Relaxed structures: Mn3Co3Ga2

In Mn3Co3Ga2, every Ga atom was replaced by Al, Si, In or Sn. Each began in the structure of Mn3Co3Ga2, and the atoms and the lattice relaxed within its symmetry.

Mn3Co3Sn2 (P-4m2), held on the lattice of Mn3Co3Ga2, spin-polarized, relaxed in PBEsol (VASP):
{"group": "P-4m2", "cell": {"a": 3.545, "c": 7.388}, "sites": [["Co", "1c", 0.5, 0.5, 0.5], ["Co", "2g", 0, 0.5, 0.7512], ["Mn", "1b", 0.5, 0.5, 0], ["Mn", "2g", 0, 0.5, 0.2515], ["Sn", "1a", 0, 0, 0], ["Sn", "1d", 0, 0, 0.5]]}
